Relaxed structures: YSc2GaN4

Biaxial strain was applied to YSc2GaN4 in the (100) plane. Positive strain is tensile. Indices refer to the conventional cell of the ordered crystal (I4/mmm). On the tetragonal axes of the simpler crystal in which Ga and Y aren't told apart, (100) is of the type {110}. The atoms and the rest of the lattice relaxed, so that the only stress is the imposed one.

YSc2GaN4 (I4/mmm), -1% biaxial strain in the (100) plane, relaxed in PBEsol (Quantum ESPRESSO):
{"group": "Immm", "cell": {"a": 4.554, "b": 4.631, "c": 8.738}, "sites": [["Ga", "2c", 0, 0, 0.5], ["N", "2b", 0, 0.5, 0.5], ["N", "2d", 0, 0.5, 0], ["N", "4i", 0, 0, 0.264], ["Sc", "4j", 0, 0.5, 0.2496], ["Y", "2a", 0, 0, 0]]}

YSc2GaN4 (I4/mmm), -2% biaxial strain in the (100) plane, relaxed in PBEsol (Quantum ESPRESSO):
{"group": "Immm", "cell": {"a": 4.508, "b": 4.664, "c": 8.65}, "sites": [["Ga", "2c", 0, 0, 0.5], ["N", "2b", 0, 0.5, 0.5], ["N", "2d", 0, 0.5, 0], ["N", "4i", 0, 0, 0.2645], ["Sc", "4j", 0, 0.5, 0.2492], ["Y", "2a", 0, 0, 0]]}

YSc2GaN4 (I4/mmm), -3% biaxial strain in the (100) plane, relaxed in PBEsol (Quantum ESPRESSO):
{"group": "Immm", "cell": {"a": 4.462, "b": 4.698, "c": 8.562}, "sites": [["Ga", "2c", 0, 0, 0.5], ["N", "2b", 0, 0.5, 0.5], ["N", "2d", 0, 0.5, 0], ["N", "4i", 0, 0, 0.265], ["Sc", "4j", 0, 0.5, 0.2489], ["Y", "2a", 0, 0, 0]]}

YSc2GaN4 (I4/mmm), -3% biaxial strain in the (100) plane, other dimensions held, relaxed in PBEsol (Quantum ESPRESSO):
{"group": "Immm", "cell": {"a": 4.462, "b": 4.6, "c": 8.562}, "sites": [["Ga", "2c", 0, 0, 0.5], ["N", "2b", 0, 0.5, 0.5], ["N", "2d", 0, 0.5, 0], ["N", "4i", 0, 0, 0.2646], ["Sc", "4j", 0, 0.5, 0.2493], ["Y", "2a", 0, 0, 0]]}
